Relaxed structures: In2PSb

The amount of Cd in In2PSb was varied, by putting it in place of one In atom (next to 1 P and 3 Sb) in cells of 28, 16 and 8 atoms. In each cell the atoms and the lattice relaxed.

Cd substituting for In (next to 1 P and 3 Sb) in In2PSb (R3m), 7.14% Cd, relaxed in PBE:
{"group": "R3", "cell": {"a": 11.677, "c": 22.125}, "sites": [["Cd", "3a", 0, 0, 0.842], ["In", "3a", 0, 0, 0.3654], ["In", "9b", 0.0483, 0.809, 0.0308], ["In", "9b", 0.0487, 0.8074, 0.5164], ["In", "9b", 0.143, 0.4295, 0.3631], ["In", "9b", 0.1458, 0.4259, 0.8491], ["P", "3a", 0, 0, 0.7283], ["P", "9b", 0.0488, 0.8099, 0.3997], ["P", "9b", 0.1434, 0.4282, 0.7326], ["Sb", "3a", 0, 0, 0.2349], ["Sb", "9b", 0.0454, 0.8156, 0.9015], ["Sb", "9b", 0.1415, 0.4261, 0.2333]]}

Cd substituting for In (next to 1 P and 3 Sb) in In2PSb (R3m), 12.5% Cd, relaxed in PBE:
{"group": "R3m", "cell": {"a": 8.778, "c": 22.256}, "sites": [["Cd", "3a", 0, 0, 0.9828], ["In", "3a", 0, 0, 0.5076], ["In", "9b", 0.0001, 0.5001, 0.5064], ["In", "9b", 0.1691, 0.3381, 0.3264], ["P", "3a", 0, 0, 0.8706], ["P", "9b", 0.0002, 0.5001, 0.8767], ["Sb", "3a", 0, 0, 0.3778], ["Sb", "9b", 0.173, 0.3461, 0.711]]}

Cd substituting for In (next to 1 P and 3 Sb) in In2PSb (R3m), 25% Cd, relaxed in PBE:
8
Lattice="2.1674 3.754 0 -2.1674 3.754 0 2.1674 -1.2513 15.0723" pbc="T T T"
Sb 0 2.503 1.02
In 0 2.503 3.928
P 0 5.005 4.7
Cd 0 5.005 7.25
Sb 2.167 3.754 8.594
In 2.167 3.754 11.445
P 0 2.503 12.28
In 0 2.503 14.839
